Computed properties of ErZnAsO (R-3m)

This crystal was built from YZnAsO (R-3m) by replacing Y by La, then replacing La by Er.

Structure relaxed by PBEsol in our DFT code. Also run on that structure: r2SCAN (VASP). Relaxed separately: the machine-learned potential SevenNet-0.

Computing times, on virtual CPUs of a shared AMD EPYC server
Method | k-points | One run
PBEsol (our DFT code) | 11×11×11 | 1.9 min on 4 CPUs
r2SCAN (VASP) | 11×11×11 | not given
HSE06 (our DFT code) | 10×10×10 | 9.5 min on 16 CPUs
SevenNet-0 | n/a | under 1 s on 1 CPU
One run is the wall time to compute the 8-atom cell from scratch, at fixed geometry with those k-points, plus any analysis of its bands, orbitals and charges, which differs between methods.

PBEsol: Without U the 4f levels lie too near the Fermi level. r2SCAN: Without U the 4f levels lie too near the Fermi level. The density of states is a broadened average over interpolated bands, and can be 20% or more from the value at the Fermi level itself. The spins were started parallel, and another order may lie lower. A review of the runs doubts the band gap from HSE06 (our DFT code), as the result may owe much to the strain of another method's geometry.

Property | PBEsol | SevenNet-0 | r2SCAN
Formation energy (eV/atom) | −1.763 | −1.829 | n/a
Spin moment per atom (μB) | 0.70 | n/a | 0.73
Volume per atom (Å³) | 17.01 | 17.42 | n/a
Bulk modulus (GPa) | n/a | 82 | n/a
Density of states at E_F (states/eV per atom) | 1.45 | n/a | 1.05

It has no band gap in PBEsol, and the states at the Fermi level are mainly Er f. In VASP, PBEsol gives a density of states at E_F of 2.01 states/eV per atom.

A sample of this composition has been made, with a cell that fits P4/nmm (Lincke et al., 2009).

At 0 K, SevenNet-0 finds no imaginary vibration in a supercell of 32 atoms.

The crystal is trigonal (R-3m). Its primitive cell in POSCAR format:
ErZnAsO
1.0
1.9409 3.3618 0
-1.9409 3.3618 0
0 -2.2412 10.425
O Zn As Er
2 2 2 2
Direct
0.1946 0.1946 0.5839
0.8054 0.8054 0.4161
0.3068 0.3068 0.9203
0.6932 0.6932 0.0797
0.3894 0.3894 0.1683
0.6106 0.6106 0.8317
0.1236 0.1236 0.3709
0.8764 0.8764 0.6291